Orthorhombic ScHSSe from first principles

The starting structure is a calculated one, made by putting other elements into a structure from the Materials Project or the Crystallography Open Database and relaxing it with the learned potential PET-OMat.

How was it computed?
Structure relaxed by r2SCAN+D3(BJ) in the program VASP. Also run on that structure: the hybrid HSE06+D3(BJ) (VASP).

Computing times, on virtual CPUs of a shared Intel Xeon server
Method | k-points | One run
r2SCAN+D3(BJ) (VASP) | 6×5×6 | 3.9 min on 1 CPU
MN15-L (VASP) | 6×5×6 | 16 min on 2 CPUs
r2SCAN+rVV10 (VASP) | 6×5×6 | 4.6 min on 2 CPUs
HSEsol (VASP) | 4×3×4 | 3.5 min on 16 CPUs
HSE06+D3(BJ) (VASP) | 4×3×4 | 5.3 min on 16 CPUs
One run is the wall time to compute the 8-atom cell from scratch, at fixed geometry with those k-points, plus any analysis of its bands, orbitals and charges, which differs between methods. Semilocal runs correct the energies, forces and stresses of HSE06+D3(BJ) (VASP) for a coarse k-mesh, and a single run's time leaves them out.

A machine-learned potential finds that this structure, once disturbed, distorts and gains at least 16 meV per atom. The formation energy's elemental references include the S8 molecule. Optical values are for the mean permittivity over polarisations, from direct transitions, broadened by 0.1 eV or more, and lack excitons, local fields and phonons. They have a k-mesh of their own (10×8×10), which can leave them a few per cent off. For HSE06+D3(BJ) they come from the transitions of r2SCAN+D3(BJ), all moved by the difference between the direct gaps, which can jump by a few tenths of an eV where that gap changes its k-point or its bands. The onset of absorption is not the band gap. In tests on known crystals, it was typically 23% too low in PBEsol and 8% too low in r2SCAN, but 9% too high with the hybrid HSE06. The HSE06+D3(BJ) k-mesh is coarse, which can put its gap about 0.05 eV off. A review of the runs doubts the onset of strong absorption (10 per μm) from HSEsol (VASP) and HSE06+D3(BJ) (VASP), as the result may have an error that comes from the set-up or the analysis.

What does the calculation predict?
Property | r2SCAN+D3(BJ) | HSE06+D3(BJ)
Band gap (eV) | 1.30 | 1.92
Formation energy (eV/atom) | −1.341 | n/a
Volume per atom (Å³) | 21.53 | n/a
Onset of strong absorption (10 per μm), in eV | 2.48 | 3.08

In r2SCAN+D3(BJ) the gap is indirect; the valence edge is mainly Se p and S p; the conduction edge is mainly Sc d. Local-orbital LDA in the program SIESTA disagrees on the band gap, giving 0.81 eV. LDA in the program ABINIT disagrees on the band gap, giving 0.81 eV. LDA in the program GPAW has no result, as it relaxes the crystal to another structure.

What is known of its stability?
At 0 K, rev-vdW-DF2 in the program VASP finds it unstable against strain.

Where are the atoms?
The crystal is orthorhombic (Cmc21). Its primitive cell in JSON:
{"lattice_angstrom": [[0.0, -3.8138, 0.0], [-5.0738, 0.0, 0.0], [0.0, -1.9069, -8.9018]], "species": ["H", "H", "S", "S", "Sc", "Sc", "Se", "Se"], "fractional": [[0.4346, 0.7532, 0.1309], [0.5654, 0.2532, 0.8691], [0.2047, 0.0019, 0.5906], [0.7953, 0.5019, 0.4094], [0.1945, 0.501, 0.6111], [0.8055, 0.001, 0.3889], [0.4136, 0.0336, 0.1728], [0.5864, 0.5336, 0.8272]]}